Relaxed structures from a DFT study of Ca on Si's site in Si2ON2 (Cmc21)

They can include metastable forms and reference structures, such as a clean host or a free molecule. Learned potentials proposed many of the starting structures, and made any amorphous part.

A periodic cell (CaN32O16Si31, charge +2), relaxed in HSE06:
80
Lattice="8.8846 -5.5009 0 -8.8846 -5.5009 0 0 -5.5009 -9.712" pbc="T T T"
Si -3.066 -12.927 -9.683
Si 1.614 -10.299 -9.679
Si -1.569 -10.22 -9.703
Si 7.245 -10.181 -9.706
Ca -0.083 -13.189 -9.624
O -0.135 -15.26 -9.512
O 4.537 -12.651 -9.526
O -4.607 -12.54 -9.397
O 0.028 -10.121 -9.417
Si 2.699 -7.494 -9.446
N -6.211 -9.119 -9.17
N 1.965 -11.883 -8.961
N -2.028 -11.726 -8.953
N -2.394 -8.941 -8.952
N -2.607 -14.415 -8.943
N 6.92 -11.684 -8.945
N 2.536 -9.131 -8.871
Si 1.677 -6.547 -7.431
O -0.034 -12.281 -7.259
Si 1.58 -11.963 -7.252
Si -1.641 -11.856 -7.26
Si -5.963 -9.232 -7.32
Si -2.789 -9.077 -7.286
Si 6.006 -9.13 -7.257
Si -1.497 -6.345 -7.315
Si 2.903 -9.258 -7.195
O 0.077 -6.724 -7.217
O -4.378 -9.403 -7.147
O 4.47 -9.552 -6.941
N -6.824 -10.507 -6.623
N -2.531 -13.1 -6.508
N 1.966 -10.506 -6.451
N -1.912 -10.344 -6.511
N 7.006 -10.342 -6.55
N -6.445 -7.747 -6.528
N 2.498 -7.748 -6.483
N -2.413 -7.589 -6.524
Si -2.851 -7.44 -4.874
Si 1.623 -4.756 -4.93
Si -1.524 -4.702 -4.883
Si 1.582 -10.275 -4.782
Si -1.564 -10.185 -4.827
Si -6.012 -7.501 -4.826
Si 2.881 -7.506 -4.848
Si 6.026 -7.451 -4.828
O -4.441 -7.147 -4.692
O 0.06 -4.425 -4.694
O 0.02 -9.906 -4.583
O 4.444 -7.185 -4.552
N -1.938 -11.697 -4.092
N -6.414 -8.99 -4.067
N 2.507 -9.012 -4.056
N 6.473 -8.952 -4.105
N -2.495 -8.937 -4.08
N -1.939 -6.197 -4.097
N 1.946 -6.25 -4.127
N 2.016 -11.734 -3.952
Si 1.57 -6.336 -2.476
Si -2.934 -9.069 -2.417
Si 3.011 -9.026 -2.45
Si -1.604 -6.347 -2.436
Si 7.311 -6.265 -2.416
Si -2.744 -3.572 -2.439
Si 2.786 -3.564 -2.36
Si -7.282 -6.328 -2.269
O 4.552 -9.328 -2.164
O 0.02 -11.824 -2.113
O -4.515 -9.253 -2.147
O -0.004 -6.726 -2.127
N 2.492 -7.577 -1.699
N 6.539 -7.6 -1.668
N -1.892 -4.842 -1.666
N -2.114 -10.339 -1.65
N -2.507 -7.569 -1.613
N 1.942 -4.882 -1.646
N -6.576 -7.627 -1.451
N 2.261 -10.279 -1.421
Si 3.017 -7.453 -0.093
N -6.585 -4.696 -0.124
Si -2.755 -1.948 -0.015

A periodic cell (CaN32O16Si31, charge -1, net moment 1 μB), relaxed in HSE06:
80
Lattice="8.8846 -5.5009 0 -8.8846 -5.5009 0 0 -5.5009 -9.712" pbc="T T T"
Si -2.932 -12.944 -9.674
Si 2.979 -12.918 -9.709
Si -1.558 -10.222 -9.676
Si -2.844 -7.488 -9.693
O 4.52 -12.478 -9.591
O -4.467 -12.449 -9.525
Si 7.168 -10.227 -9.523
O 0.013 -9.872 -9.458
N 2.584 -14.341 -8.987
N 1.975 -11.667 -8.997
N 2.535 -8.914 -8.991
N 1.746 -6.418 -8.986
O -0.326 -15.324 -8.924
N -1.919 -11.75 -8.934
N -2.515 -9.002 -8.929
N 6.09 -8.986 -8.933
N -2.007 -6.276 -8.871
Si -6.005 -9.053 -7.386
Si -1.539 -11.874 -7.257
Si 1.613 -11.831 -7.31
Si 2.826 -9.031 -7.285
Si 1.511 -6.278 -7.304
Si -2.88 -9.13 -7.242
Si 5.934 -9.095 -7.224
Si -1.59 -6.358 -7.227
O 0.037 -12.178 -7.068
O -4.442 -9.433 -6.998
O 4.371 -9.354 -6.905
O -0.029 -6.633 -6.914
N 2.552 -13.049 -6.551
N -6.929 -10.291 -6.58
N 1.909 -10.296 -6.569
N -2.454 -13.108 -6.49
N -1.932 -10.369 -6.494
N 6.828 -10.37 -6.476
N -2.47 -7.638 -6.472
N 2.465 -7.523 -6.547
Si 1.617 -10.179 -4.866
Si -5.986 -7.438 -4.89
Si 2.904 -7.411 -4.899
Si 1.597 -4.67 -4.912
Si -1.529 -10.199 -4.825
Si -2.843 -7.467 -4.81
Si 6.05 -7.427 -4.82
Si -1.566 -4.698 -4.845
O 0.037 -9.849 -4.602
O -4.41 -7.144 -4.573
O 4.478 -7.073 -4.636
O 0.013 -4.382 -4.65
N 1.958 -11.716 -4.175
N 2.584 -8.925 -4.172
N -6.362 -8.95 -4.135
N 6.439 -8.939 -4.072
N -1.916 -6.211 -4.06
N 1.975 -6.172 -4.127
N -1.922 -11.688 -4.043
N -2.438 -8.963 -4.038
Si 2.936 -9.122 -2.48
Si -7.264 -6.279 -2.467
Si 1.644 -6.313 -2.458
Si 2.899 -3.568 -2.466
Si -2.831 -9.135 -2.373
Si -1.539 -6.37 -2.397
Si 7.388 -6.355 -2.372
Si -2.804 -3.602 -2.406
O 0.06 -12.209 -2.227
O -4.415 -9.434 -2.186
O 4.513 -9.392 -2.19
O 0.058 -6.739 -2.146
N 1.925 -10.276 -1.879
N -6.325 -7.557 -1.739
N 2.545 -7.565 -1.706
N 1.948 -4.797 -1.701
N -1.88 -10.345 -1.571
N -2.428 -7.627 -1.611
N 6.491 -7.624 -1.631
N -1.905 -4.87 -1.644
Ca 0.654 -8.83 -0.719
Si 2.876 -1.892 -0.068
Si 1.595 -4.661 -0.017

A periodic cell (CaN32O16Si31, charge -2), relaxed in HSE06:
80
Lattice="8.8846 -5.5009 0 -8.8846 -5.5009 0 0 -5.5009 -9.712" pbc="T T T"
Si -3.058 -12.88 -9.7
O 4.551 -12.36 -9.674
Si -1.568 -10.188 -9.682
Si -2.804 -7.376 -9.708
O -4.594 -12.409 -9.562
Si 7.076 -10.026 -9.588
O 0.023 -9.941 -9.44
O -0.548 -14.784 -9.04
N 1.983 -11.761 -8.976
N 2.584 -9.041 -8.987
N 5.868 -8.94 -8.96
N 1.696 -6.436 -8.964
N -2.027 -11.69 -8.94
N 6.958 -11.635 -8.918
N -5.911 -8.874 -8.921
N -2.473 -8.904 -8.93
Si 1.599 -11.91 -7.307
Si -1.55 -11.85 -7.293
Si -5.858 -9.111 -7.305
Si 2.822 -9.115 -7.285
Si 1.543 -6.366 -7.335
Si -1.567 -6.268 -7.253
Si -2.807 -9.072 -7.24
Si 5.877 -9.047 -7.244
O 0.012 -12.222 -7.094
O -0.026 -6.548 -6.871
O -4.323 -9.451 -6.82
O 4.358 -9.394 -6.815
N -6.851 -10.362 -6.587
N 1.906 -10.377 -6.561
N 2.538 -13.127 -6.542
N -2.509 -13.048 -6.519
N -1.834 -10.311 -6.526
N 6.843 -10.285 -6.511
N 2.447 -7.608 -6.545
N -2.468 -7.547 -6.509
Si 1.625 -10.236 -4.862
Si -6.008 -7.51 -4.888
Si 2.895 -7.463 -4.907
Si -1.564 -4.654 -4.87
Si 1.606 -4.744 -4.926
Si -1.504 -10.154 -4.841
Si -2.859 -7.413 -4.842
Si 6.043 -7.384 -4.838
O 0.028 -4.405 -4.695
O 0.062 -9.848 -4.574
O -4.44 -7.161 -4.595
O 4.463 -7.081 -4.635
N 1.893 -11.812 -4.218
N 2.608 -8.982 -4.191
N -1.94 -11.634 -4.066
N -6.372 -9.02 -4.132
N -2.42 -8.903 -4.079
N 6.491 -8.874 -4.084
N 1.951 -6.246 -4.123
N -1.98 -6.142 -4.077
Si 2.964 -9.138 -2.505
Si -7.246 -6.374 -2.51
Si 2.857 -3.654 -2.453
Si -2.872 -9.07 -2.42
Si 1.583 -6.416 -2.445
Si -1.583 -6.338 -2.407
Si 7.364 -6.269 -2.386
Si -2.761 -3.537 -2.417
O -4.438 -9.449 -2.253
O 0.043 -12.08 -2.208
O 4.558 -9.299 -2.229
O -0.012 -6.715 -2.221
N 2.135 -10.425 -1.975
N -6.441 -7.68 -1.712
N 2.496 -7.655 -1.681
N 1.951 -4.906 -1.686
N -1.897 -4.817 -1.651
N -1.96 -10.283 -1.607
N -2.556 -7.551 -1.649
N 6.533 -7.566 -1.64
Ca 1.254 -9.914 -0.081
Si 3.025 -7.44 -0.014
Si 1.611 -4.753 0
Si 2.745 -1.947 -0.014

A periodic cell (CaN32O16Si31, charge -1, net moment 1 μB), relaxed in HSE06:
80
Lattice="8.8846 -5.5009 0 -8.8846 -5.5009 0 0 -5.5009 -9.712" pbc="T T T"
Si -3.027 -12.87 -9.679
Si -1.565 -10.19 -9.672
O -4.575 -12.393 -9.523
Si 7.061 -10.099 -9.512
O 0.021 -9.918 -9.44
N 1.983 -11.738 -8.99
N 2.518 -8.97 -8.993
N -6.143 -8.919 -8.955
N 1.769 -6.299 -9.022
N -2 -11.693 -8.927
N 6.814 -11.681 -8.883
N -2.489 -8.935 -8.921
N 5.937 -8.915 -8.937
O -0.501 -15.122 -8.814
Si 1.598 -11.891 -7.317
Si -1.55 -11.846 -7.27
Si -5.932 -9.102 -7.342
Si 2.814 -9.087 -7.292
Si -1.613 -6.29 -7.253
Si 1.529 -6.31 -7.306
Si -2.834 -9.089 -7.232
Si 5.899 -9.045 -7.217
O 0.016 -12.205 -7.093
O -0.038 -6.618 -7.027
O -4.378 -9.442 -6.916
O 4.354 -9.366 -6.858
N 2.542 -13.109 -6.559
N 1.898 -10.352 -6.581
N -6.876 -10.348 -6.569
N 2.454 -7.567 -6.568
N -2.488 -13.053 -6.492
N -1.867 -10.321 -6.496
N 6.819 -10.316 -6.479
N -2.467 -7.579 -6.48
Si 1.625 -10.227 -4.882
Si -6.001 -7.505 -4.903
Si 2.914 -7.451 -4.914
Si -1.565 -4.665 -4.855
Si 1.607 -4.742 -4.905
Si -1.502 -10.144 -4.82
Si -2.86 -7.423 -4.82
Si 6.068 -7.373 -4.812
O 0.029 -4.428 -4.683
O 0.07 -9.823 -4.569
O -4.441 -7.159 -4.582
O 4.479 -7.071 -4.634
N 1.885 -11.806 -4.233
N 2.632 -8.986 -4.212
N -6.355 -9.02 -4.139
N 6.524 -8.865 -4.075
N 1.951 -6.253 -4.123
N -1.976 -6.152 -4.061
N -1.905 -11.629 -4.028
N -2.423 -8.907 -4.042
Si 3.038 -9.147 -2.535
Si -7.178 -6.356 -2.521
Si 1.567 -6.43 -2.454
Si 2.877 -3.682 -2.467
Si -2.859 -9.073 -2.382
Si -1.59 -6.339 -2.397
Si 7.414 -6.245 -2.351
Si -2.696 -3.513 -2.411
O -4.424 -9.475 -2.215
O 4.615 -9.173 -2.223
O -0.022 -6.75 -2.196
O 0.113 -11.938 -2.137
N 2.354 -10.492 -1.937
N -6.431 -7.702 -1.731
N 2.423 -7.711 -1.691
N 1.948 -4.918 -1.7
N -1.898 -10.252 -1.555
N 6.621 -7.563 -1.612
N -2.563 -7.543 -1.628
N -1.884 -4.82 -1.642
Ca 0.998 -9.581 -0.499
Si 2.812 -1.952 -0.077
Si 2.961 -7.481 -0.027
O 4.499 -6.984 -0.019
Si 1.596 -4.741 -0.02
Si -2.841 -1.932 -0.002

A periodic cell (CaN32O16Si31, net moment 2 μB), relaxed in HSE06:
80
Lattice="8.8846 -5.5009 0 -8.8846 -5.5009 0 0 -5.5009 -9.712" pbc="T T T"
Si -2.931 -12.941 -9.673
Si -1.541 -10.231 -9.68
Si -2.803 -7.491 -9.697
O 4.52 -12.592 -9.574
O -4.465 -12.439 -9.529
Si 7.164 -10.202 -9.529
O 0.029 -9.888 -9.449
O -0.314 -15.26 -9.006
N 1.982 -11.685 -8.981
N 2.55 -8.935 -8.978
N 1.762 -6.422 -8.977
N 2.436 -14.288 -8.948
N 6.867 -11.751 -8.872
N -1.918 -11.748 -8.933
N -2.472 -8.997 -8.933
N 6.073 -8.983 -8.928
Si -1.549 -11.874 -7.256
Si 1.594 -11.829 -7.291
Si -6.011 -9.083 -7.307
Si -2.857 -9.126 -7.259
Si 2.839 -9.047 -7.271
Si 1.506 -6.311 -7.296
Si 5.93 -9.092 -7.221
Si -1.6 -6.353 -7.228
O 0.029 -12.176 -7.06
O -4.443 -9.449 -7.104
O 4.375 -9.37 -6.88
O -0.038 -6.644 -6.929
N 2.527 -13.069 -6.55
N -6.93 -10.319 -6.565
N 1.915 -10.309 -6.556
N -2.465 -13.102 -6.491
N -1.936 -10.365 -6.492
N 6.843 -10.359 -6.483
N -2.488 -7.633 -6.481
N 2.46 -7.543 -6.535
Si 1.612 -10.18 -4.858
Si -5.996 -7.437 -4.872
Si 2.911 -7.419 -4.891
Si 1.587 -4.68 -4.894
Si -1.531 -10.193 -4.825
Si -2.851 -7.465 -4.817
Si 6.054 -7.423 -4.818
Si -1.569 -4.695 -4.848
O 0.037 -9.841 -4.584
O -4.422 -7.149 -4.592
O 4.479 -7.081 -4.622
O 0.012 -4.394 -4.641
N 2.579 -8.931 -4.153
N 1.967 -11.705 -4.148
N -6.37 -8.954 -4.131
N 6.45 -8.933 -4.073
N -1.933 -6.207 -4.066
N 1.982 -6.178 -4.125
N -1.914 -11.685 -4.045
N -2.444 -8.957 -4.045
Si 2.979 -9.122 -2.482
Si 1.636 -6.308 -2.469
Si 2.901 -3.576 -2.462
Si -2.839 -9.127 -2.382
Si -1.551 -6.363 -2.407
Si -7.237 -6.282 -2.433
Si 7.396 -6.333 -2.375
Si -2.768 -3.586 -2.407
O 0.076 -12.138 -2.201
O -4.417 -9.435 -2.189
O 4.545 -9.355 -2.169
O 0.054 -6.738 -2.171
N 2.019 -10.288 -1.804
N -6.332 -7.577 -1.723
N 2.53 -7.574 -1.71
N 1.963 -4.814 -1.692
N -1.886 -10.328 -1.58
N -2.422 -7.625 -1.611
N 6.522 -7.61 -1.631
N -1.888 -4.863 -1.647
Ca 0.506 -8.836 -0.944
Si 2.887 -1.91 -0.054
Si 2.967 -7.365 -0.045
Si 1.601 -4.664 -0.015

A periodic cell (CaN32O16Si31, charge +1, net moment 3 μB), relaxed in HSE06:
80
Lattice="8.8846 -5.5009 0 -8.8846 -5.5009 0 0 -5.5009 -9.712" pbc="T T T"
Si -2.912 -12.895 -9.7
Si -1.534 -10.233 -9.689
Si -2.819 -7.535 -9.708
Si 7.075 -10.284 -9.59
O 4.517 -12.61 -9.542
O -4.459 -12.507 -9.498
O 0.026 -9.885 -9.458
N 1.986 -11.672 -8.978
N 2.518 -8.914 -8.977
N 1.785 -6.342 -8.981
O -0.519 -15.086 -8.919
N 2.384 -14.278 -8.937
N -1.901 -11.752 -8.933
N -2.477 -9.019 -8.933
N 6.161 -8.967 -8.92
N -1.991 -6.291 -8.89
Si 1.607 -11.818 -7.284
Si -6.021 -9.073 -7.299
Si -2.868 -9.142 -7.26
Si 2.839 -9.045 -7.28
Si 1.543 -6.311 -7.285
Si -1.536 -11.873 -7.25
Si 5.965 -9.107 -7.177
Si -1.583 -6.38 -7.224
O 0.04 -12.168 -7.061
O -4.455 -9.451 -7.124
O 4.397 -9.394 -6.986
O -0.014 -6.657 -6.973
N -6.936 -10.31 -6.555
N -2.446 -13.114 -6.488
N 2.533 -13.061 -6.542
N -1.946 -10.376 -6.493
N 6.866 -10.383 -6.479
N 1.928 -10.301 -6.548
N -2.484 -7.646 -6.491
N 2.498 -7.539 -6.533
Si 1.614 -10.171 -4.853
Si -5.991 -7.424 -4.864
Si 2.925 -7.415 -4.882
Si 1.596 -4.671 -4.881
Si -1.526 -10.198 -4.83
Si -2.851 -7.468 -4.826
Si 6.061 -7.431 -4.814
Si -1.553 -4.707 -4.837
O 0.037 -9.835 -4.591
O -4.414 -7.139 -4.59
O 4.494 -7.082 -4.617
O 0.019 -4.389 -4.626
N -1.899 -11.696 -4.053
N 1.964 -11.696 -4.141
N -2.449 -8.965 -4.053
N 6.438 -8.951 -4.078
N -6.358 -8.943 -4.124
N 2.583 -8.925 -4.149
N -1.916 -6.223 -4.075
N 1.995 -6.173 -4.124
Si 2.962 -9.124 -2.474
Si 1.651 -6.297 -2.469
Si 2.901 -3.561 -2.454
Si -2.848 -9.125 -2.403
Si -1.532 -6.365 -2.42
Si 7.396 -6.371 -2.393
Si -7.25 -6.27 -2.431
Si -2.792 -3.612 -2.413
O 0.069 -12.156 -2.181
O -4.415 -9.422 -2.158
O 4.526 -9.384 -2.155
O 0.068 -6.734 -2.169
N 1.962 -10.264 -1.806
N -6.329 -7.556 -1.718
N 2.533 -7.568 -1.702
N -1.896 -4.879 -1.651
N 1.966 -4.804 -1.689
N -1.892 -10.345 -1.595
N -2.395 -7.638 -1.615
N 6.501 -7.628 -1.643
Ca 0.492 -8.787 -0.96
Si 2.959 -7.363 -0.035
Si 1.596 -4.656 -0.017
Si 2.868 -1.899 -0.049

A periodic cell (CaN32O16Si31, charge +3, net moment 1 μB), relaxed in HSE06:
80
Lattice="8.8846 -5.5009 0 -8.8846 -5.5009 0 0 -5.5009 -9.712" pbc="T T T"
Si -3.006 -12.929 -9.683
Si 1.59 -10.297 -9.705
Si -1.57 -10.213 -9.707
Si 7.263 -10.203 -9.701
Ca -0.062 -13.228 -9.618
Si 2.841 -7.593 -9.611
O -0.114 -15.305 -9.472
O 4.522 -12.673 -9.511
O -4.564 -12.531 -9.38
O 0.026 -10.075 -9.422
N -6.223 -9.144 -9.165
N 1.967 -11.863 -8.975
N -1.995 -11.727 -8.953
N -2.578 -14.418 -8.945
N 6.896 -11.694 -8.942
N 2.507 -9.087 -8.887
N -2.411 -8.952 -8.948
O -0.017 -12.28 -7.252
Si -1.62 -11.854 -7.255
Si 1.588 -11.942 -7.263
Si -5.957 -9.213 -7.316
Si -2.797 -9.093 -7.282
Si 6.02 -9.119 -7.259
Si -1.555 -6.35 -7.312
Si 2.903 -9.233 -7.204
O 0.042 -6.748 -7.236
Si 1.603 -6.487 -7.247
O -4.386 -9.439 -7.13
O 4.466 -9.515 -6.98
N -6.863 -10.459 -6.594
N -2.516 -13.097 -6.507
N 1.961 -10.47 -6.471
N -1.903 -10.345 -6.508
N 6.993 -10.348 -6.542
N -6.421 -7.719 -6.544
N 2.512 -7.706 -6.495
N -2.434 -7.6 -6.518
Si -2.85 -7.447 -4.863
Si -1.54 -4.701 -4.872
Si 1.6 -4.723 -4.895
Si 1.581 -10.252 -4.795
Si -1.556 -10.186 -4.824
Si -5.997 -7.479 -4.84
Si 2.907 -7.481 -4.831
Si 6.042 -7.445 -4.827
O -4.433 -7.133 -4.672
O 0.043 -4.403 -4.671
O 0.026 -9.884 -4.58
O 4.46 -7.15 -4.559
N -1.912 -11.703 -4.089
N -6.395 -8.979 -4.088
N 2.518 -8.995 -4.069
N 6.45 -8.956 -4.105
N -2.494 -8.946 -4.078
N -1.929 -6.204 -4.098
N 1.939 -6.237 -4.131
N 2.017 -11.715 -3.978
Si 1.56 -6.345 -2.476
Si -2.909 -9.085 -2.415
Si 3.007 -9.034 -2.449
Si -1.602 -6.346 -2.435
Si 7.326 -6.283 -2.412
Si -2.757 -3.576 -2.437
Si 2.824 -3.603 -2.407
Si -7.277 -6.329 -2.302
O 4.541 -9.342 -2.156
O 0.037 -11.887 -2.099
O -4.492 -9.297 -2.135
O -0.005 -6.726 -2.115
N -2.07 -10.342 -1.651
N 2.481 -7.586 -1.701
N 6.523 -7.602 -1.667
N 1.946 -4.879 -1.663
N -1.897 -4.844 -1.667
N -2.502 -7.576 -1.617
N -6.508 -7.632 -1.53
N 2.259 -10.302 -1.413
Si 3.007 -7.461 -0.097
N -6.573 -4.73 -0.116
Si -2.771 -1.961 -0.015

A periodic cell (CaN32O16Si31, charge +4), relaxed in DD-RSH-CAM:
80
Lattice="8.8846 -5.5009 0 -8.8846 -5.5009 0 0 -5.5009 -9.712" pbc="T T T"
Si 2.799 -12.935 -9.704
Si 1.578 -10.119 -9.68
Si -2.964 -7.473 -9.711
Ca 0.088 -7.193 -9.71
O -4.306 -12.676 -9.582
O -0.001 -9.739 -9.56
O 4.352 -12.768 -9.481
N -6.396 -10.186 -9.516
N -2.369 -14.459 -8.981
N -1.864 -11.704 -8.968
N 6.809 -11.734 -8.964
N -2.47 -8.945 -8.962
N 1.938 -11.655 -8.938
N -6.517 -11.329 -8.877
N -6.371 -9.083 -8.878
N 2.359 -8.717 -8.938
O 0.071 -6.502 -7.368
Si -1.546 -11.836 -7.284
Si 1.564 -11.729 -7.253
Si -2.817 -9.076 -7.283
Si 6.03 -9.063 -7.343
Si 2.864 -8.941 -7.283
Si -1.601 -6.285 -7.315
O 4.427 -9.259 -7.181
Si 1.635 -6.097 -7.227
Si -5.963 -9.012 -7.142
O 0.028 -12.08 -7.006
O -4.411 -9.314 -7.048
N -2.478 -13.081 -6.552
N 2.531 -12.975 -6.54
N -1.948 -10.337 -6.548
N 6.886 -10.325 -6.532
N 1.968 -10.207 -6.53
N -2.374 -7.588 -6.53
N 2.477 -7.41 -6.54
N -6.925 -10.167 -6.371
Si -1.574 -10.19 -4.889
Si 1.543 -10.073 -4.869
Si -2.786 -7.446 -4.877
Si 5.991 -7.438 -4.904
Si -5.918 -7.248 -4.917
Si 2.856 -7.24 -4.899
Si -1.647 -4.67 -4.866
O -4.377 -7.19 -4.662
Si 1.462 -4.518 -4.745
O -0.01 -9.902 -4.623
O 4.42 -7.13 -4.587
O -0.09 -4.311 -4.591
N -1.997 -11.694 -4.161
N 2.03 -11.553 -4.121
N -2.444 -8.938 -4.131
N 6.339 -8.931 -4.105
N 2.424 -8.772 -4.14
N -1.948 -6.176 -4.108
N 2.019 -5.99 -4.044
N -6.712 -8.577 -3.89
Si -7.468 -7.066 -2.929
Si 3.107 -8.696 -2.645
Si -2.816 -9.078 -2.478
Si -1.556 -6.327 -2.453
Si 7.203 -6.348 -2.514
O 8.817 -6.853 -2.392
Si 1.559 -6.228 -2.41
Si -2.842 -3.607 -2.439
O -4.423 -9.275 -2.315
Si 2.921 -3.534 -2.328
O 4.424 -9.391 -2.204
O 0.024 -6.518 -2.204
N -2.038 -10.391 -1.729
N -2.375 -7.614 -1.7
N 2.441 -7.55 -1.662
N 6.391 -7.61 -1.654
N -1.984 -4.849 -1.67
N -6.477 -7.518 -1.605
N 2.022 -4.781 -1.607
Si 7.35 -4.74 -0.073
O 0.001 -10.45 -0.022
Si -2.715 -7.474 -0.038
Si -5.853 -7.315 -0.025
Si -1.585 -4.703 -0.014

A periodic cell (CaN32O16Si31, charge +2), relaxed in DD-RSH-CAM:
80
Lattice="8.8846 -5.5009 0 -8.8846 -5.5009 0 0 -5.5009 -9.712" pbc="T T T"
Si -3.056 -12.943 -9.676
Si 1.611 -10.303 -9.68
Si -1.573 -10.234 -9.7
Si 7.224 -10.183 -9.702
Ca -0.073 -13.186 -9.644
O 4.548 -12.707 -9.568
O -0.166 -15.266 -9.548
O 0.025 -10.177 -9.467
O -4.6 -12.597 -9.423
Si 2.706 -7.501 -9.448
N -6.221 -9.109 -9.172
N 1.992 -11.874 -8.952
N -2.608 -14.421 -8.928
N -2.039 -11.731 -8.941
N 6.898 -11.683 -8.934
N 2.494 -9.121 -8.857
N -2.361 -8.943 -8.937
Si 1.672 -6.534 -7.418
O -0.025 -12.229 -7.276
Si -1.633 -11.857 -7.255
Si -5.956 -9.223 -7.316
Si -2.783 -9.075 -7.281
Si -1.504 -6.339 -7.31
Si 1.587 -11.955 -7.248
O -4.375 -9.349 -7.178
Si 2.888 -9.243 -7.191
Si 5.998 -9.125 -7.248
O 0.075 -6.655 -7.237
O 4.455 -9.481 -6.964
N -6.795 -10.504 -6.609
N -2.494 -13.112 -6.495
N -1.942 -10.357 -6.499
N 6.964 -10.356 -6.531
N 2.454 -7.75 -6.466
N -6.459 -7.748 -6.524
N -2.38 -7.6 -6.509
N 1.991 -10.507 -6.441
Si -2.846 -7.458 -4.869
Si 1.623 -4.762 -4.924
Si -1.53 -4.715 -4.875
Si 1.585 -10.283 -4.779
Si -1.566 -10.203 -4.823
Si -6.011 -7.506 -4.824
Si 2.878 -7.514 -4.843
Si 6.032 -7.465 -4.825
O -4.437 -7.216 -4.718
O 0.055 -4.496 -4.722
O 0.019 -9.974 -4.62
O 4.447 -7.248 -4.595
N -1.967 -11.699 -4.075
N -6.448 -8.981 -4.059
N 6.502 -8.952 -4.089
N -2.463 -8.94 -4.065
N -1.967 -6.2 -4.084
N 1.981 -6.239 -4.112
N 2.473 -9.004 -4.04
N 2.048 -11.725 -3.94
Si 1.577 -6.321 -2.471
Si -2.929 -9.071 -2.413
Si 3.005 -9.008 -2.445
Si -1.606 -6.345 -2.429
Si 7.313 -6.265 -2.408
Si -2.744 -3.567 -2.431
Si 2.789 -3.551 -2.36
Si -7.283 -6.316 -2.264
O 0.024 -11.784 -2.155
O 4.549 -9.259 -2.201
O -4.514 -9.191 -2.187
O -0.001 -6.667 -2.14
N 2.473 -7.57 -1.688
N 6.58 -7.612 -1.651
N -1.935 -4.857 -1.651
N -2.152 -10.359 -1.636
N -2.472 -7.586 -1.597
N 1.974 -4.878 -1.636
N 2.276 -10.264 -1.412
N -6.59 -7.621 -1.446
Si 3.023 -7.451 -0.094
N -6.577 -4.672 -0.128
Si -2.744 -1.961 -0.009

A periodic cell (CaN32O16Si31, charge -1, net moment 1 μB), relaxed in DD-RSH-CAM:
80
Lattice="8.8846 -5.5009 0 -8.8846 -5.5009 0 0 -5.5009 -9.712" pbc="T T T"
Si -2.923 -12.948 -9.676
Si 2.969 -12.927 -9.703
Si -1.558 -10.23 -9.676
Si -2.838 -7.499 -9.693
O 4.517 -12.561 -9.63
O -4.465 -12.515 -9.564
Si 7.136 -10.237 -9.533
O 0.016 -9.934 -9.495
O -0.346 -15.385 -8.975
N 2.553 -14.321 -8.954
N 2.009 -11.659 -8.981
N 2.507 -8.918 -8.977
N 1.804 -6.413 -8.95
N 6.817 -11.766 -8.854
N -1.951 -11.739 -8.922
N -2.475 -8.994 -8.917
N 6.118 -8.972 -8.919
Si -6.006 -9.04 -7.368
Si -1.544 -11.861 -7.255
Si 1.614 -11.824 -7.306
Si 2.821 -9.025 -7.279
Si 1.517 -6.272 -7.282
Si -2.869 -9.115 -7.24
Si 5.938 -9.08 -7.221
Si -1.598 -6.343 -7.229
O 0.033 -12.112 -7.103
O -4.434 -9.362 -7.025
O -0.034 -6.575 -6.954
O 4.374 -9.286 -6.938
N -6.896 -10.299 -6.557
N 1.945 -10.306 -6.553
N -2.425 -13.109 -6.48
N 2.514 -13.055 -6.53
N -1.961 -10.371 -6.481
N 6.809 -10.365 -6.469
N -2.435 -7.637 -6.46
N 2.427 -7.537 -6.525
Si 1.621 -10.188 -4.863
Si -5.989 -7.445 -4.883
Si 2.899 -7.422 -4.893
Si 1.601 -4.677 -4.899
Si -1.533 -10.209 -4.822
Si -2.837 -7.474 -4.809
Si 6.053 -7.435 -4.82
Si -1.566 -4.704 -4.845
O 4.478 -7.138 -4.669
O 0.014 -4.447 -4.676
O 0.037 -9.918 -4.632
O -4.407 -7.209 -4.608
N 1.995 -11.708 -4.16
N 2.553 -8.919 -4.159
N -6.394 -8.941 -4.12
N 6.475 -8.932 -4.064
N 2.007 -6.166 -4.111
N -1.956 -11.684 -4.034
N -2.409 -8.957 -4.03
N -1.945 -6.203 -4.05
Si 2.94 -9.109 -2.482
Si -7.258 -6.269 -2.465
Si 1.644 -6.31 -2.451
Si 2.889 -3.562 -2.462
Si -2.834 -9.121 -2.377
Si -1.539 -6.363 -2.396
Si 7.378 -6.345 -2.374
Si -2.793 -3.592 -2.407
O 0.055 -12.129 -2.258
O -4.418 -9.364 -2.216
O 4.521 -9.318 -2.233
O 0.056 -6.69 -2.17
N 1.973 -10.284 -1.877
N -6.369 -7.57 -1.721
N 2.516 -7.571 -1.693
N 1.978 -4.807 -1.685
N -1.934 -10.356 -1.571
N -2.4 -7.631 -1.602
N 6.53 -7.632 -1.619
N -1.934 -4.875 -1.635
Ca 0.671 -8.871 -0.717
Si 2.876 -1.919 -0.063
Si 1.601 -4.674 -0.01
